Relaxed structures: NiSi

In NiSi, every Ni atom was replaced by Zr, Pd or Ir. Each began in the structure of NiSi, and the atoms and the lattice relaxed within its symmetry.

ZrSi (Cmcm), relaxed in LDA (SIESTA):
{"group": "Cmcm", "cell": {"a": 3.665, "b": 6.334, "c": 6.778}, "sites": [["Si", "4c", 0, 0.1663, 0.75], ["Zr", "4b", 0, 0.5, 0]]}

PdSi (Pnma), held on the lattice of NiSi, relaxed in PBEsol (Quantum ESPRESSO):
{"group": "Pnma", "cell": {"a": 5.114, "b": 3.354, "c": 5.506}, "sites": [["Pd", "4c", 0.0166, 0.25, 0.8187], ["Si", "4c", 0.1635, 0.25, 0.4153]]}

PdSi (Pnma), held on the lattice of NiSi, relaxed in LDA (SIESTA):
{"group": "Pnma", "cell": {"a": 5.075, "b": 3.327, "c": 5.464}, "sites": [["Pd", "4c", 0.017, 0.25, 0.8187], ["Si", "4c", 0.1637, 0.25, 0.4151]]}
